Relaxed structures: Hf7ZrN6

One point defect at a time was put into Hf7ZrN6: N vacancy (site 5 of 6); O interstitial. The perfect cell has 28 atoms. Its lattice was held, and the atoms relaxed.

Hf7ZrN6 (Pm), relaxed in r2SCAN:
{"group": "Pm", "cell": {"a": 5.503, "b": 3.21, "c": 10.551, "beta": 92.24}, "sites": [["Hf", "1a", 0.0929, 0, 0.8784], ["Hf", "1a", 0.3866, 0, 0.3735], ["Hf", "1a", 0.7402, 0, 0.6199], ["Hf", "1b", 0.241, 0.5, 0.62], ["Hf", "1b", 0.276, 0.5, 0.1236], ["Hf", "1b", 0.5941, 0.5, 0.8793], ["Hf", "1b", 0.8875, 0.5, 0.3746], ["N", "1a", 0.0658, 0, 0.502], ["N", "1a", 0.4158, 0, 0.7422], ["N", "1a", 0.4324, 0, 0.0033], ["N", "1b", 0.5658, 0.5, 0.5017], ["N", "1b", 0.9153, 0.5, 0.742], ["N", "1b", 0.9397, 0.5, 0.0026], ["Zr", "1a", 0.777, 0, 0.1268]]}

Hf7ZrN6 (Pm), relaxed in PBEsol:
{"group": "Pm", "cell": {"a": 5.468, "b": 3.196, "c": 10.476, "beta": 93.04}, "sites": [["Hf", "1a", 0.237, 0, 0.6195], ["Hf", "1a", 0.2864, 0, 0.123], ["Hf", "1a", 0.5974, 0, 0.8789], ["Hf", "1a", 0.878, 0, 0.3757], ["Hf", "1b", 0.0964, 0.5, 0.878], ["Hf", "1b", 0.3775, 0.5, 0.375], ["Hf", "1b", 0.7364, 0.5, 0.6192], ["N", "1a", 0.5584, 0, 0.4995], ["N", "1a", 0.9151, 0, 0.7441], ["N", "1a", 0.9457, 0, 0.0036], ["N", "1b", 0.0588, 0.5, 0.4999], ["N", "1b", 0.4158, 0.5, 0.7442], ["N", "1b", 0.4397, 0.5, 0.0042], ["Zr", "1b", 0.7875, 0.5, 0.1253]]}

A neutral N vacancy (site 5 of 6) in Hf7ZrN6 (Pm), 28-atom cell, relaxed in r2SCAN:
27
Lattice="-5.4901 -3.21 -0.3714 5.4901 -3.21 0.3714 -1.1224 3.21 10.4908" pbc="T T T"
Hf -3.4 -3.175 1.073
Hf -0.625 -4.815 1.247
Hf -0.624 -1.605 1.226
Hf 2.09 -3.245 1.445
N -2.586 -1.605 2.56
N 0.163 -3.211 2.743
N 0.163 0.001 2.743
N 2.905 -1.605 2.887
Hf -4.516 -1.605 3.722
Hf -1.773 -3.214 3.868
Hf -1.773 0.004 3.868
Hf 0.984 -1.605 4.056
N -0.954 -1.605 5.193
N 1.794 -3.214 5.379
N 1.794 0.004 5.379
N 4.534 -1.605 5.571
Hf -2.881 -1.605 6.474
Hf -0.139 -3.213 6.604
Hf -0.139 0.003 6.604
Hf 2.616 -1.605 6.808
Hf -2.417 0.033 9.078
Zr 0.314 -1.605 9.254
Zr 0.361 1.605 9.263
Hf 3.073 -0.033 9.449
N -6.231 0.007 10.122
N -3.451 1.605 10.305
N -0.741 -0.007 10.493

A neutral N vacancy (site 5 of 6) in Hf7ZrN6 (Pm), 28-atom cell, relaxed in PBEsol:
27
Lattice="-5.458 -3.1956 -0.331 5.458 -3.1956 0.331 -1.1874 3.1956 10.4081" pbc="T T T"
Hf -3.409 -3.165 1.092
Hf -0.655 -4.793 1.243
Hf -0.651 -1.598 1.224
Hf 2.049 -3.227 1.423
N -2.588 -1.598 2.535
N 0.147 -3.201 2.694
N 0.147 0.005 2.694
N 2.873 -1.598 2.814
Hf -4.498 -1.598 3.725
Hf -1.771 -3.199 3.856
Hf -1.771 0.003 3.856
Hf 0.968 -1.598 4.026
N -0.953 -1.598 5.179
N 1.783 -3.199 5.346
N 1.783 0.003 5.346
N 4.506 -1.598 5.516
Hf -2.856 -1.598 6.417
Hf -0.126 -3.197 6.535
Hf -0.126 0.001 6.535
Hf 2.612 -1.598 6.722
Hf -2.53 0.029 9.026
Zr 0.185 -1.598 9.191
Zr 0.24 1.598 9.184
Hf 2.928 -0.029 9.357
N -6.3 0.001 10.063
N -3.542 1.598 10.23
N -0.842 -0.001 10.394

A neutral O interstitial in Hf7ZrN6 (Pm), 28-atom cell, relaxed in r2SCAN:
29
Lattice="-5.4901 -3.21 -0.3714 5.4901 -3.21 0.3714 -1.1224 3.21 10.4908" pbc="T T T"
Hf -3.384 -3.193 1.071
Hf -0.627 -4.803 1.255
Hf -0.627 -1.584 1.255
Hf 2.115 -3.193 1.429
N -2.581 -1.587 2.552
N 0.164 -3.193 2.749
N 0.163 0.017 2.733
N 2.909 -1.59 2.924
Hf -4.513 -1.595 3.689
Hf -1.78 -3.193 3.881
Hf -1.769 0.017 3.89
Hf 0.977 -1.581 4.06
N -0.963 -1.602 5.189
N 1.788 -3.193 5.354
N 1.808 0.017 5.395
N 4.527 -1.575 5.561
Hf -2.884 -1.571 6.446
Hf -0.128 -3.193 6.553
Hf -0.149 0.017 6.593
Hf 2.606 -1.606 6.817
O -4.008 0.017 7.685
Hf -2.418 0.017 9.141
Zr 0.289 -1.578 9.214
Zr 0.289 1.611 9.214
Hf 3.047 0.017 9.496
N -6.212 0.017 10.104
N -3.468 -1.574 10.298
N -3.468 1.607 10.298
N -0.731 0.017 10.506

A neutral O interstitial in Hf7ZrN6 (Pm), 28-atom cell, relaxed in PBEsol:
29
Lattice="-5.458 -3.1956 -0.331 5.458 -3.1956 0.331 -1.1874 3.1956 10.4081" pbc="T T T"
Hf -3.379 -3.179 1.088
Hf -0.638 -4.779 1.251
Hf -0.638 -1.58 1.251
Hf 2.086 -3.179 1.406
N -2.585 -1.58 2.528
N 0.147 -3.179 2.7
N 0.146 0.016 2.688
N 2.873 -1.583 2.859
Hf -4.506 -1.59 3.696
Hf -1.789 -3.179 3.864
Hf -1.775 0.016 3.868
Hf 0.952 -1.573 4.027
N -0.981 -1.588 5.173
N 1.765 -3.179 5.313
N 1.778 0.016 5.36
N 4.477 -1.574 5.503
Hf -2.887 -1.56 6.401
Hf -0.155 -3.179 6.477
Hf -0.16 0.016 6.523
Hf 2.571 -1.603 6.731
O -4.05 0.016 7.633
Zr 0.203 -1.583 9.148
Hf -2.495 0.016 9.091
Zr 0.203 1.616 9.148
Hf 2.934 0.016 9.399
N -6.268 0.016 10.055
N -3.536 -1.573 10.233
N -3.536 1.606 10.233
N -0.804 0.016 10.413
